Relaxed structures: Ba4OBr6

In Ba4OBr6, one Ba atom in 16 (10-fold site) was replaced by Sr, Y or Cs. All runs used one cell of 44 atoms, in which the atoms and the lattice relaxed.

Ba4OBr6 (P63mc), relaxed in HSE06:
{"group": "P6_3mc", "cell": {"a": 10.391, "c": 8.01}, "sites": [["Ba", "2b", "1/3", "2/3", 0.0027], ["Ba", "6c", 0.1998, 0.3996, 0.4166], ["Br", "6c", 0.0638, 0.5319, 0.7101], ["Br", "6c", 0.1428, 0.2855, 0.0278], ["O", "2b", "1/3", "2/3", 0.3178]]}

Ba4OBr6 (P63mc), relaxed in PBEsol:
{"group": "P6_3mc", "cell": {"a": 10.242, "c": 7.828}, "sites": [["Ba", "2b", "1/3", "2/3", 0.0002], ["Ba", "6c", 0.1991, 0.3983, 0.4188], ["Br", "6c", 0.0602, 0.5301, 0.7107], ["Br", "6c", 0.1434, 0.2867, 0.0251], ["O", "2b", "1/3", "2/3", 0.3199]]}

Ba4OBr6 (P63mc), relaxed in r2SCAN:
{"group": "P6_3mc", "cell": {"a": 10.392, "c": 7.966}, "sites": [["Ba", "2b", "1/3", "2/3", 0.0019], ["Ba", "6c", 0.1993, 0.3987, 0.4177], ["Br", "6c", 0.0615, 0.5307, 0.7109], ["Br", "6c", 0.1421, 0.2842, 0.0259], ["O", "2b", "1/3", "2/3", 0.3188]]}

Sr substituting for Ba (10-fold site) in Ba4OBr6 (P63mc), 1 in 16, relaxed in HSE06:
{"group": "P3m1", "cell": {"a": 10.382, "c": 15.948}, "sites": [["Ba", "1b", "1/3", "2/3", 0.4984], ["Ba", "1c", "2/3", "1/3", 0.2491], ["Ba", "1c", "2/3", "1/3", 0.7486], ["Ba", "3d", 0.2001, 0.4001, 0.2899], ["Ba", "3d", 0.2004, 0.4008, 0.7948], ["Ba", "3d", 0.3988, 0.1994, 0.5419], ["Ba", "3d", 0.4, 0.2, 0.0407], ["Br", "3d", 0.0647, 0.5324, 0.6461], ["Br", "3d", 0.0703, 0.5352, 0.1406], ["Br", "3d", 0.1428, 0.2856, 0.4853], ["Br", "3d", 0.1469, 0.2938, 0.9887], ["Br", "3d", 0.2837, 0.1419, 0.737], ["Br", "3d", 0.287, 0.1435, 0.2353], ["Br", "3d", 0.5315, 0.063, 0.3944], ["Br", "3d", 0.5329, 0.0658, 0.894], ["O", "1b", "1/3", "2/3", 0.34], ["O", "1b", "1/3", "2/3", 0.8492], ["O", "1c", "2/3", "1/3", 0.0912], ["O", "1c", "2/3", "1/3", 0.5904], ["Sr", "1b", "1/3", "2/3", 0.9991]]}

Sr substituting for Ba (10-fold site) in Ba4OBr6 (P63mc), 1 in 16, relaxed in PBEsol:
{"group": "P3m1", "cell": {"a": 10.231, "c": 15.601}, "sites": [["Ba", "1b", "1/3", "2/3", 0.4996], ["Ba", "1c", "2/3", "1/3", 0.2503], ["Ba", "1c", "2/3", "1/3", 0.7496], ["Ba", "3d", 0.1994, 0.3987, 0.2889], ["Ba", "3d", 0.1998, 0.3996, 0.7936], ["Ba", "3d", 0.3975, 0.1987, 0.5408], ["Ba", "3d", 0.3986, 0.1993, 0.0396], ["Br", "3d", 0.0612, 0.5306, 0.6457], ["Br", "3d", 0.0669, 0.5334, 0.1406], ["Br", "3d", 0.1433, 0.2866, 0.4865], ["Br", "3d", 0.1478, 0.2956, 0.9901], ["Br", "3d", 0.2847, 0.1423, 0.7383], ["Br", "3d", 0.2881, 0.1441, 0.2366], ["Br", "3d", 0.5297, 0.0595, 0.3941], ["Br", "3d", 0.5313, 0.0626, 0.8937], ["O", "1b", "1/3", "2/3", 0.3391], ["O", "1b", "1/3", "2/3", 0.8481], ["O", "1c", "2/3", "1/3", 0.0902], ["O", "1c", "2/3", "1/3", 0.5892], ["Sr", "1b", "1/3", "2/3", 0.0004]]}

Sr substituting for Ba (10-fold site) in Ba4OBr6 (P63mc), 1 in 16, relaxed in r2SCAN:
{"group": "P3m1", "cell": {"a": 10.382, "c": 15.868}, "sites": [["Ba", "1b", "1/3", "2/3", 0.4987], ["Ba", "1c", "2/3", "1/3", 0.2494], ["Ba", "1c", "2/3", "1/3", 0.7488], ["Ba", "3d", 0.1996, 0.3992, 0.2894], ["Ba", "3d", 0.2, 0.4, 0.7943], ["Ba", "3d", 0.3979, 0.1989, 0.5413], ["Ba", "3d", 0.399, 0.1995, 0.0401], ["Br", "3d", 0.0626, 0.5313, 0.6457], ["Br", "3d", 0.0683, 0.5342, 0.1403], ["Br", "3d", 0.142, 0.2841, 0.4861], ["Br", "3d", 0.1463, 0.2927, 0.9897], ["Br", "3d", 0.2822, 0.1411, 0.738], ["Br", "3d", 0.2857, 0.1428, 0.2361], ["Br", "3d", 0.5304, 0.0608, 0.394], ["Br", "3d", 0.5319, 0.0638, 0.8936], ["O", "1b", "1/3", "2/3", 0.3396], ["O", "1b", "1/3", "2/3", 0.8492], ["O", "1c", "2/3", "1/3", 0.0907], ["O", "1c", "2/3", "1/3", 0.5898], ["Sr", "1b", "1/3", "2/3", 0.9999]]}

Y substituting for Ba (10-fold site) in Ba4OBr6 (P63mc), 1 in 16, spin-polarized, relaxed in HSE06:
{"group": "P3m1", "cell": {"a": 10.434, "c": 15.723}, "sites": [["Ba", "1b", "1/3", "2/3", 0.4992], ["Ba", "1c", "2/3", "1/3", 0.2506], ["Ba", "1c", "2/3", "1/3", 0.7486], ["Ba", "3d", 0.1974, 0.3948, 0.8006], ["Ba", "3d", 0.2008, 0.4017, 0.2866], ["Ba", "3d", 0.3986, 0.1993, 0.541], ["Ba", "3d", 0.4002, 0.2001, 0.0387], ["Br", "3d", 0.0672, 0.5336, 0.65], ["Br", "3d", 0.0829, 0.5415, 0.1314], ["Br", "3d", 0.1327, 0.2654, 0.9901], ["Br", "3d", 0.1434, 0.2868, 0.485], ["Br", "3d", 0.2813, 0.1406, 0.738], ["Br", "3d", 0.292, 0.146, 0.2361], ["Br", "3d", 0.5298, 0.0597, 0.394], ["Br", "3d", 0.5333, 0.0666, 0.8923], ["O", "1b", "1/3", "2/3", 0.3377], ["O", "1b", "1/3", "2/3", 0.867], ["O", "1c", "2/3", "1/3", 0.0926], ["O", "1c", "2/3", "1/3", 0.5884], ["Y", "1b", "1/3", "2/3", 0.9963]]}

Y substituting for Ba (10-fold site) in Ba4OBr6 (P63mc), 1 in 16, spin-polarized, relaxed in PBEsol:
{"group": "P3m1", "cell": {"a": 10.267, "c": 15.388}, "sites": [["Ba", "1b", "1/3", "2/3", 0.4996], ["Ba", "1c", "2/3", "1/3", 0.2523], ["Ba", "1c", "2/3", "1/3", 0.7497], ["Ba", "3d", 0.1982, 0.3963, 0.7984], ["Ba", "3d", 0.2, 0.3999, 0.2853], ["Ba", "3d", 0.3968, 0.1984, 0.5405], ["Ba", "3d", 0.3991, 0.1996, 0.0373], ["Br", "3d", 0.0624, 0.5312, 0.6485], ["Br", "3d", 0.0796, 0.5398, 0.1307], ["Br", "3d", 0.1381, 0.2763, 0.9927], ["Br", "3d", 0.1437, 0.2873, 0.4859], ["Br", "3d", 0.2823, 0.1411, 0.7406], ["Br", "3d", 0.2928, 0.1464, 0.2366], ["Br", "3d", 0.5279, 0.0559, 0.3938], ["Br", "3d", 0.531, 0.062, 0.8924], ["O", "1b", "1/3", "2/3", 0.3362], ["O", "1b", "1/3", "2/3", 0.868], ["O", "1c", "2/3", "1/3", 0.0916], ["O", "1c", "2/3", "1/3", 0.5872], ["Y", "1b", "1/3", "2/3", 0.9996]]}

Y substituting for Ba (10-fold site) in Ba4OBr6 (P63mc), 1 in 16, spin-polarized, relaxed in r2SCAN:
{"group": "P3m1", "cell": {"a": 10.428, "c": 15.65}, "sites": [["Ba", "1b", "1/3", "2/3", 0.499], ["Ba", "1c", "2/3", "1/3", 0.2512], ["Ba", "1c", "2/3", "1/3", 0.7487], ["Ba", "3d", 0.1976, 0.3953, 0.7997], ["Ba", "3d", 0.2002, 0.4005, 0.2859], ["Ba", "3d", 0.3974, 0.1987, 0.5406], ["Ba", "3d", 0.3994, 0.1997, 0.0381], ["Br", "3d", 0.0643, 0.5322, 0.6489], ["Br", "3d", 0.0805, 0.5402, 0.131], ["Br", "3d", 0.1339, 0.2677, 0.9915], ["Br", "3d", 0.1425, 0.2849, 0.4857], ["Br", "3d", 0.2797, 0.1398, 0.7394], ["Br", "3d", 0.2905, 0.1452, 0.2367], ["Br", "3d", 0.5286, 0.0572, 0.3937], ["Br", "3d", 0.5322, 0.0644, 0.8921], ["O", "1b", "1/3", "2/3", 0.3369], ["O", "1b", "1/3", "2/3", 0.8678], ["O", "1c", "2/3", "1/3", 0.0922], ["O", "1c", "2/3", "1/3", 0.5877], ["Y", "1b", "1/3", "2/3", 0.9981]]}

Cs substituting for Ba (10-fold site) in Ba4OBr6 (P63mc), 1 in 16, spin-polarized, relaxed in HSE06:
{"group": "P3m1", "cell": {"a": 10.459, "c": 15.987}, "sites": [["Ba", "1b", "1/3", "2/3", 0.5005], ["Ba", "1c", "2/3", "1/3", 0.2473], ["Ba", "1c", "2/3", "1/3", 0.7476], ["Ba", "3d", 0.1885, 0.377, 0.791], ["Ba", "3d", 0.2001, 0.4002, 0.2923], ["Ba", "3d", 0.399, 0.1995, 0.0434], ["Ba", "3d", 0.4015, 0.2007, 0.5382], ["Br", "3d", 0.0485, 0.5242, 0.1527], ["Br", "3d", 0.0654, 0.5327, 0.6494], ["Br", "3d", 0.1325, 0.2649, 0.9819], ["Br", "3d", 0.1442, 0.2883, 0.4889], ["Br", "3d", 0.2827, 0.1413, 0.2398], ["Br", "3d", 0.2828, 0.1414, 0.7313], ["Br", "3d", 0.5303, 0.0606, 0.8917], ["Br", "3d", 0.5321, 0.0641, 0.3966], ["Cs", "1b", "1/3", "2/3", 0.0051], ["O", "1b", "1/3", "2/3", 0.343], ["O", "1b", "1/3", "2/3", 0.8168], ["O", "1c", "2/3", "1/3", 0.0893], ["O", "1c", "2/3", "1/3", 0.5904]]}

Cs substituting for Ba (10-fold site) in Ba4OBr6 (P63mc), 1 in 16, spin-polarized, relaxed in PBEsol:
{"group": "P3m1", "cell": {"a": 10.26, "c": 15.692}, "sites": [["Ba", "1b", "1/3", "2/3", 0.5021], ["Ba", "1c", "2/3", "1/3", 0.25], ["Ba", "1c", "2/3", "1/3", 0.7502], ["Ba", "3d", 0.1978, 0.3955, 0.791], ["Ba", "3d", 0.1986, 0.3973, 0.2911], ["Ba", "3d", 0.3944, 0.1972, 0.0412], ["Ba", "3d", 0.3982, 0.1991, 0.5398], ["Br", "3d", 0.0416, 0.5208, 0.1527], ["Br", "3d", 0.0552, 0.5276, 0.644], ["Br", "3d", 0.1325, 0.2651, 0.984], ["Br", "3d", 0.1439, 0.2879, 0.4879], ["Br", "3d", 0.282, 0.141, 0.2398], ["Br", "3d", 0.2864, 0.1432, 0.7356], ["Br", "3d", 0.53, 0.06, 0.894], ["Br", "3d", 0.5304, 0.0608, 0.3956], ["Cs", "1b", "1/3", "2/3", 0.0064], ["O", "1b", "1/3", "2/3", 0.341], ["O", "1b", "1/3", "2/3", 0.815], ["O", "1c", "2/3", "1/3", 0.0878], ["O", "1c", "2/3", "1/3", 0.5893]]}

Cs substituting for Ba (10-fold site) in Ba4OBr6 (P63mc), 1 in 16, spin-polarized, relaxed in r2SCAN:
{"group": "P3m1", "cell": {"a": 10.462, "c": 15.863}, "sites": [["Ba", "1b", "1/3", "2/3", 0.5008], ["Ba", "1c", "2/3", "1/3", 0.2482], ["Ba", "1c", "2/3", "1/3", 0.7483], ["Ba", "3d", 0.1888, 0.3777, 0.7911], ["Ba", "3d", 0.1998, 0.3995, 0.2911], ["Ba", "3d", 0.3982, 0.1991, 0.043], ["Ba", "3d", 0.4002, 0.2001, 0.5375], ["Br", "3d", 0.0476, 0.5238, 0.1508], ["Br", "3d", 0.0632, 0.5316, 0.6489], ["Br", "3d", 0.1318, 0.2636, 0.9838], ["Br", "3d", 0.1434, 0.2867, 0.49], ["Br", "3d", 0.2817, 0.1408, 0.2413], ["Br", "3d", 0.2826, 0.1413, 0.7327], ["Br", "3d", 0.5291, 0.0582, 0.892], ["Br", "3d", 0.5304, 0.0609, 0.396], ["Cs", "1b", "1/3", "2/3", 0.0023], ["O", "1b", "1/3", "2/3", 0.3421], ["O", "1b", "1/3", "2/3", 0.8163], ["O", "1c", "2/3", "1/3", 0.0892], ["O", "1c", "2/3", "1/3", 0.5897]]}
